Relaxed structures: Ta4AlC3

The amount of Zr in Ta4AlC3 was varied, by putting it in place of one Al atom in cells of 64 and 32 atoms. In each cell the atoms and the lattice relaxed.

Zr substituting for Al in Ta4AlC3 (P63/mmc), 12.5% Zr, relaxed in r2SCAN:
{"group": "P-6m2", "cell": {"a": 6.244, "c": 24.459}, "sites": [["Al", "1f", "2/3", "1/3", 0.5], ["Al", "3j", 0.5102, 0.0205, 0], ["Al", "3k", 0.1665, 0.3329, 0.5], ["C", "2g", 0, 0, 0.3594], ["C", "2h", "1/3", "2/3", 0.253], ["C", "2i", "2/3", "1/3", 0.1465], ["C", "6n", 0.1682, 0.3364, 0.1453], ["C", "6n", 0.3334, 0.1667, 0.2528], ["C", "6n", 0.5, 0.0001, 0.3593], ["Ta", "2g", 0, 0, 0.1977], ["Ta", "2h", "1/3", "2/3", 0.0945], ["Ta", "2h", "1/3", "2/3", 0.4085], ["Ta", "2i", "2/3", "1/3", 0.3071], ["Ta", "6n", 0.0013, 0.5006, 0.1981], ["Ta", "6n", 0.1666, 0.3332, 0.307], ["Ta", "6n", 0.3332, 0.1666, 0.4086], ["Ta", "6n", 0.3355, 0.1677, 0.0976], ["Zr", "1a", 0, 0, 0]]}

Zr substituting for Al in Ta4AlC3 (P63/mmc), 12.5% Zr, relaxed in PBEsol:
{"group": "P-6m2", "cell": {"a": 6.215, "c": 24.341}, "sites": [["Al", "1f", "2/3", "1/3", 0.5], ["Al", "3j", 0.5087, 0.0175, 0], ["Al", "3k", 0.1665, 0.333, 0.5], ["C", "2g", 0, 0, 0.3594], ["C", "2h", "1/3", "2/3", 0.2528], ["C", "2i", "2/3", "1/3", 0.1462], ["C", "6n", 0.168, 0.3361, 0.1451], ["C", "6n", 0.3334, 0.1667, 0.2526], ["C", "6n", 0.5, 0, 0.3593], ["Ta", "2g", 0, 0, 0.1975], ["Ta", "2h", "1/3", "2/3", 0.0948], ["Ta", "2h", "1/3", "2/3", 0.4082], ["Ta", "2i", "2/3", "1/3", 0.3069], ["Ta", "6n", 0.0012, 0.5006, 0.1981], ["Ta", "6n", 0.1666, 0.3332, 0.3068], ["Ta", "6n", 0.3332, 0.1666, 0.4083], ["Ta", "6n", 0.3352, 0.1676, 0.0974], ["Zr", "1a", 0, 0, 0]]}

Zr substituting for Al in Ta4AlC3 (P63/mmc), 12.5% Zr, relaxed in HSE06:
{"group": "P-6m2", "cell": {"a": 6.229, "c": 24.426}, "sites": [["Al", "1f", "2/3", "1/3", 0.5], ["Al", "3j", 0.5102, 0.0205, 0], ["Al", "3k", 0.1664, 0.3329, 0.5], ["C", "2g", 0, 0, 0.3593], ["C", "2h", "1/3", "2/3", 0.2532], ["C", "2i", "2/3", "1/3", 0.1468], ["C", "6n", 0.1682, 0.3364, 0.1456], ["C", "6n", 0.3334, 0.1667, 0.253], ["C", "6n", 0.5, 0, 0.3592], ["Ta", "2g", 0, 0, 0.1978], ["Ta", "2h", "1/3", "2/3", 0.095], ["Ta", "2h", "1/3", "2/3", 0.4082], ["Ta", "2i", "2/3", "1/3", 0.3072], ["Ta", "6n", 0.0011, 0.5006, 0.1983], ["Ta", "6n", 0.1666, 0.3333, 0.3071], ["Ta", "6n", 0.3333, 0.1666, 0.4083], ["Ta", "6n", 0.3353, 0.1677, 0.098], ["Zr", "1a", 0, 0, 0]]}

Zr substituting for Al in Ta4AlC3 (P63/mmc), 25% Zr, relaxed in r2SCAN:
{"group": "P-6m2", "cell": {"a": 3.127, "c": 49.109}, "sites": [["Al", "1b", 0, 0, 0.5], ["Al", "2h", "1/3", "2/3", 0.2541], ["C", "2g", 0, 0, 0.1841], ["C", "2g", 0, 0, 0.324], ["C", "2h", "1/3", "2/3", 0.0777], ["C", "2h", "1/3", "2/3", 0.4301], ["C", "2i", "2/3", "1/3", 0.1312], ["C", "2i", "2/3", "1/3", 0.377], ["Ta", "2g", 0, 0, 0.104], ["Ta", "2g", 0, 0, 0.4042], ["Ta", "2h", "1/3", "2/3", 0.1581], ["Ta", "2h", "1/3", "2/3", 0.3498], ["Ta", "2i", "2/3", "1/3", 0.0533], ["Ta", "2i", "2/3", "1/3", 0.2087], ["Ta", "2i", "2/3", "1/3", 0.2996], ["Ta", "2i", "2/3", "1/3", 0.4544], ["Zr", "1a", 0, 0, 0]]}

Zr substituting for Al in Ta4AlC3 (P63/mmc), 25% Zr, relaxed in PBEsol:
{"group": "P-6m2", "cell": {"a": 3.111, "c": 48.893}, "sites": [["Al", "1b", 0, 0, 0.5], ["Al", "2h", "1/3", "2/3", 0.254], ["C", "2g", 0, 0, 0.184], ["C", "2g", 0, 0, 0.3238], ["C", "2h", "1/3", "2/3", 0.0775], ["C", "2h", "1/3", "2/3", 0.4301], ["C", "2i", "2/3", "1/3", 0.131], ["C", "2i", "2/3", "1/3", 0.3769], ["Ta", "2g", 0, 0, 0.1038], ["Ta", "2g", 0, 0, 0.4041], ["Ta", "2h", "1/3", "2/3", 0.1578], ["Ta", "2h", "1/3", "2/3", 0.3498], ["Ta", "2i", "2/3", "1/3", 0.0532], ["Ta", "2i", "2/3", "1/3", 0.2085], ["Ta", "2i", "2/3", "1/3", 0.2996], ["Ta", "2i", "2/3", "1/3", 0.4543], ["Zr", "1a", 0, 0, 0]]}

Zr substituting for Al in Ta4AlC3 (P63/mmc), 25% Zr, relaxed in HSE06:
{"group": "P-6m2", "cell": {"a": 3.121, "c": 48.994}, "sites": [["Al", "1b", 0, 0, 0.5], ["Al", "2h", "1/3", "2/3", 0.2541], ["C", "2g", 0, 0, 0.184], ["C", "2g", 0, 0, 0.3241], ["C", "2h", "1/3", "2/3", 0.0778], ["C", "2h", "1/3", "2/3", 0.43], ["C", "2i", "2/3", "1/3", 0.1312], ["C", "2i", "2/3", "1/3", 0.3771], ["Ta", "2g", 0, 0, 0.1039], ["Ta", "2g", 0, 0, 0.4043], ["Ta", "2h", "1/3", "2/3", 0.158], ["Ta", "2h", "1/3", "2/3", 0.3498], ["Ta", "2i", "2/3", "1/3", 0.0533], ["Ta", "2i", "2/3", "1/3", 0.2085], ["Ta", "2i", "2/3", "1/3", 0.2998], ["Ta", "2i", "2/3", "1/3", 0.4543], ["Zr", "1a", 0, 0, 0]]}
